Relaxed structures: In2MnZnF6

In In2MnZnF6, one Zn atom in 4 was replaced by Al or Cd. All runs used one cell of 40 atoms, in which the atoms and the lattice relaxed.

In2MnZnF6 (Fm-3m), spin-polarized, relaxed in r2SCAN:
{"group": "Fm-3m", "cell": {"a": 8.346}, "sites": [["F", "24e", 0, 0, 0.2455], ["In", "8c", 0.25, 0.25, 0.25], ["Mn", "4b", 0, 0, 0.5], ["Zn", "4a", 0, 0, 0]]}

In2MnZnF6 (Fm-3m), spin-polarized, relaxed in r2SCAN+rVV10:
{"group": "Fm-3m", "cell": {"a": 8.304}, "sites": [["F", "24e", 0, 0, 0.2456], ["In", "8c", 0.25, 0.25, 0.25], ["Mn", "4b", 0, 0, 0.5], ["Zn", "4a", 0, 0, 0]]}

In2MnZnF6 (Fm-3m), spin-polarized, relaxed in HISS:
{"group": "Fm-3m", "cell": {"a": 8.383}, "sites": [["F", "24e", 0, 0, 0.245], ["In", "8c", 0.25, 0.25, 0.25], ["Mn", "4b", 0, 0, 0.5], ["Zn", "4a", 0, 0, 0]]}

Al substituting for Zn in In2MnZnF6 (Fm-3m), 1 in 4, spin-polarized, relaxed in r2SCAN:
{"group": "Pm-3m", "cell": {"a": 8.339}, "sites": [["Al", "1a", 0, 0, 0], ["F", "6e", 0, 0, 0.2205], ["F", "6f", 0.2453, 0.5, 0.5], ["F", "12h", 0, 0.2512, 0.5], ["In", "8g", 0.254, 0.254, 0.254], ["Mn", "1b", 0.5, 0.5, 0.5], ["Mn", "3d", 0, 0, 0.5], ["Zn", "3c", 0, 0.5, 0.5]]}

Al substituting for Zn in In2MnZnF6 (Fm-3m), 1 in 4, spin-polarized, relaxed in PBEsol:
{"group": "Pm-3m", "cell": {"a": 8.311}, "sites": [["Al", "1a", 0, 0, 0], ["F", "6e", 0, 0, 0.2217], ["F", "6f", 0.2462, 0.5, 0.5], ["F", "12h", 0, 0.25, 0.5], ["In", "8g", 0.254, 0.254, 0.254], ["Mn", "1b", 0.5, 0.5, 0.5], ["Mn", "3d", 0, 0, 0.5], ["Zn", "3c", 0, 0.5, 0.5]]}

Al substituting for Zn in In2MnZnF6 (Fm-3m), 1 in 4, spin-polarized, relaxed in r2SCAN+rVV10:
{"group": "Pm-3m", "cell": {"a": 8.295}, "sites": [["Al", "1a", 0, 0, 0], ["F", "6e", 0, 0, 0.2213], ["F", "6f", 0.2453, 0.5, 0.5], ["F", "12h", 0, 0.2514, 0.5], ["In", "8g", 0.2541, 0.2541, 0.2541], ["Mn", "1b", 0.5, 0.5, 0.5], ["Mn", "3d", 0, 0, 0.5], ["Zn", "3c", 0, 0.5, 0.5]]}

Al substituting for Zn in In2MnZnF6 (Fm-3m), 1 in 4, spin-polarized, relaxed in HISS:
{"group": "Pm-3m", "cell": {"a": 8.376}, "sites": [["Al", "1a", 0, 0, 0], ["F", "6e", 0, 0, 0.2189], ["F", "6f", 0.2447, 0.5, 0.5], ["F", "12h", 0, 0.2517, 0.5], ["In", "8g", 0.2539, 0.2539, 0.2539], ["Mn", "1b", 0.5, 0.5, 0.5], ["Mn", "3d", 0, 0, 0.5], ["Zn", "3c", 0, 0.5, 0.5]]}

Cd substituting for Zn in In2MnZnF6 (Fm-3m), 1 in 4, spin-polarized, relaxed in r2SCAN:
40
Lattice="8.4432 0.041 0.0407 -0.041 -8.4433 0.041 -0.0407 0.041 -8.443" pbc="T T T"
F 4.066 -6.192 -8.28
F 2.097 -4.068 -8.3
F 6.19 -4.071 -8.279
F 4.065 -2.101 -8.302
F 2.166 -8.246 -8.243
F 6.211 -8.234 -8.235
F 8.236 -6.214 -8.233
F 8.239 -2.169 -8.238
In 2.257 -2.263 -6.473
In 2.284 -6.429 -6.426
In 6.409 -6.412 -6.408
In 6.43 -2.287 -6.429
F 4.039 -4.043 -6.296
F 4.067 -8.282 -6.19
F 8.233 -8.239 -6.211
F 8.279 -4.069 -6.19
Mn 0.025 -0.026 -4.293
Zn -0.004 -4.229 -4.225
Mn 4.207 -4.209 -4.206
Zn 4.226 0.002 -4.226
F 2.098 -8.304 -4.064
F 6.19 -8.282 -4.066
F 8.28 -6.193 -4.068
F 2.032 -4.061 -4.06
F 8.301 -2.099 -4.065
F 4.057 -2.034 -4.056
F 4.041 -6.299 -4.039
F 6.297 -4.041 -4.039
In 2.259 -6.477 -2.256
In 6.423 -6.433 -2.281
In 2.259 -2.258 -2.257
In 6.476 -2.262 -2.262
F 8.242 -8.245 -2.166
F 4.066 -8.302 -2.096
F 8.302 -4.066 -2.098
F 4.057 -4.063 -2.031
Cd 0.082 -0.085 -0.082
Mn 0.023 -4.297 -0.025
Zn 4.226 -4.228 0.005
Mn 4.293 -0.028 -0.022

Cd substituting for Zn in In2MnZnF6 (Fm-3m), 1 in 4, spin-polarized, relaxed in r2SCAN+rVV10:
40
Lattice="8.3886 0.064 0.0641 -0.064 -8.3889 0.0637 -0.0641 0.0637 -8.3886" pbc="T T T"
F 4.008 -6.127 -8.204
F 2.051 -4.01 -8.232
F 6.124 -4.009 -8.203
F 4.006 -2.054 -8.231
F 2.118 -8.14 -8.137
F 6.145 -8.145 -8.137
F 8.134 -6.149 -8.135
F 8.138 -2.121 -8.138
In 2.211 -6.359 -6.354
In 2.211 -2.213 -6.408
In 6.355 -2.217 -6.354
In 6.329 -6.332 -6.329
F 3.974 -3.977 -6.242
F 4.008 -8.208 -6.124
F 8.136 -8.136 -6.145
F 8.205 -4.011 -6.123
Mn 0.017 -0.02 -4.282
Zn -0.024 -4.195 -4.191
Mn 4.167 -4.171 -4.168
Zn 4.192 0.02 -4.192
F 2.05 -8.236 -4.007
F 6.124 -8.207 -4.007
F 3.974 -6.245 -3.975
F 8.205 -6.127 -4.004
F 2.002 -4.008 -4.004
F 6.242 -3.982 -3.976
F 8.23 -2.054 -4.005
F 4.008 -2.006 -4.006
In 2.208 -6.409 -2.208
In 6.355 -6.353 -2.218
In 2.217 -2.222 -2.222
In 6.402 -2.208 -2.205
F 4.006 -8.236 -2.051
F 8.141 -8.144 -2.117
F 4.008 -4.01 -2.002
F 8.231 -4.01 -2.05
Cd 0.108 -0.111 -0.108
Mn 0.017 -4.286 -0.016
Zn 4.192 -4.195 0.023
Mn 4.283 -0.019 -0.017

Cd substituting for Zn in In2MnZnF6 (Fm-3m), 1 in 4, spin-polarized, relaxed in HISS:
40
Lattice="8.4835 0.0227 0.0229 -0.0227 -8.4835 0.0228 -0.0229 0.0228 -8.4833" pbc="T T T"
F 2.136 -4.114 -8.356
F 4.11 -2.14 -8.357
F 2.189 -8.326 -8.323
F 6.266 -8.314 -8.316
F 8.313 -6.268 -8.31
F 4.115 -6.239 -8.341
F 6.237 -4.119 -8.34
F 8.324 -2.192 -8.324
In 2.325 -6.481 -6.479
In 6.464 -6.468 -6.464
In 2.296 -2.301 -6.523
In 6.481 -2.329 -6.478
F 8.311 -8.318 -6.265
F 4.089 -4.093 -6.341
F 4.117 -8.344 -6.236
F 8.341 -4.116 -6.235
Zn 0.013 -4.255 -4.25
Mn 0.029 -0.031 -4.295
Zn 4.251 -0.016 -4.251
Mn 4.237 -4.24 -4.236
F 2.138 -8.36 -4.111
F 6.236 -8.344 -4.113
F 4.09 -6.345 -4.089
F 8.342 -6.24 -4.116
F 2.05 -4.104 -4.102
F 6.341 -4.092 -4.089
F 4.102 -2.053 -4.1
F 8.356 -2.139 -4.11
In 2.297 -6.527 -2.295
In 6.477 -6.484 -2.324
In 2.28 -2.283 -2.279
In 6.524 -2.298 -2.298
F 8.325 -8.328 -2.189
F 4.111 -8.359 -2.136
F 4.101 -4.107 -2.05
F 8.358 -4.114 -2.137
Cd 0.058 -0.061 -0.058
Mn 0.028 -4.299 -0.029
Zn 4.252 -4.254 -0.013
Mn 4.296 -0.032 -0.027
